Relaxed structures: TiPtCuAl3

Hydrostatic pressure was applied to TiPtCuAl3. The atoms and the lattice relaxed at each pressure.

TiPtCuAl3 (Amm2), relaxed in r2SCAN (VASP):
{"group": "Amm2", "cell": {"a": 3.905, "b": 3.708, "c": 11.992}, "sites": [["Al", "2a", 0, 0, 0.4934], ["Al", "2b", 0.5, 0, 0.3371], ["Al", "2b", 0.5, 0, 0.6655], ["Cu", "2a", 0, 0, 0.8352], ["Pt", "2b", 0.5, 0, 0.0006], ["Ti", "2a", 0, 0, 0.1682]]}

TiPtCuAl3 (Amm2), at 1.5 GPa, relaxed in r2SCAN (VASP):
{"group": "Amm2", "cell": {"a": 3.891, "b": 3.696, "c": 11.954}, "sites": [["Al", "2a", 0, 0, 0.4934], ["Al", "2b", 0.5, 0, 0.337], ["Al", "2b", 0.5, 0, 0.6657], ["Cu", "2a", 0, 0, 0.8351], ["Pt", "2b", 0.5, 0, 0.0005], ["Ti", "2a", 0, 0, 0.1683]]}

TiPtCuAl3 (Amm2), at 1.5 GPa, relaxed in PBEsol (VASP):
{"group": "Amm2", "cell": {"a": 3.882, "b": 3.674, "c": 11.954}, "sites": [["Al", "2a", 0, 0, 0.4943], ["Al", "2b", 0.5, 0, 0.3365], ["Al", "2b", 0.5, 0, 0.6656], ["Cu", "2a", 0, 0, 0.8352], ["Pt", "2b", 0.5, 0, 0.0002], ["Ti", "2a", 0, 0, 0.1682]]}

TiPtCuAl3 (Amm2), at 3 GPa, relaxed in r2SCAN (VASP):
{"group": "Amm2", "cell": {"a": 3.878, "b": 3.684, "c": 11.918}, "sites": [["Al", "2a", 0, 0, 0.4935], ["Al", "2b", 0.5, 0, 0.3369], ["Al", "2b", 0.5, 0, 0.6659], ["Cu", "2a", 0, 0, 0.8349], ["Pt", "2b", 0.5, 0, 0.0004], ["Ti", "2a", 0, 0, 0.1684]]}

TiPtCuAl3 (Amm2), at 3 GPa, relaxed in PBEsol (VASP):
{"group": "Amm2", "cell": {"a": 3.869, "b": 3.663, "c": 11.917}, "sites": [["Al", "2a", 0, 0, 0.4943], ["Al", "2b", 0.5, 0, 0.3364], ["Al", "2b", 0.5, 0, 0.6658], ["Cu", "2a", 0, 0, 0.8351], ["Pt", "2b", 0.5, 0, 0.0001], ["Ti", "2a", 0, 0, 0.1683]]}

TiPtCuAl3 (Amm2), at 6 GPa, relaxed in r2SCAN (VASP):
{"group": "Amm2", "cell": {"a": 3.855, "b": 3.661, "c": 11.852}, "sites": [["Al", "2a", 0, 0, 0.4935], ["Al", "2b", 0.5, 0, 0.3367], ["Al", "2b", 0.5, 0, 0.6663], ["Cu", "2a", 0, 0, 0.8348], ["Pt", "2b", 0.5, 0, 0.0002], ["Ti", "2a", 0, 0, 0.1686]]}

TiPtCuAl3 (Amm2), at 6 GPa, relaxed in PBEsol (VASP):
{"group": "Amm2", "cell": {"a": 3.845, "b": 3.641, "c": 11.846}, "sites": [["Al", "2a", 0, 0, 0.4943], ["Al", "2b", 0.5, 0, 0.3362], ["Al", "2b", 0.5, 0, 0.6662], ["Cu", "2a", 0, 0, 0.835], ["Pt", "2b", 0.5, 0, 0.9999], ["Ti", "2a", 0, 0, 0.1685]]}
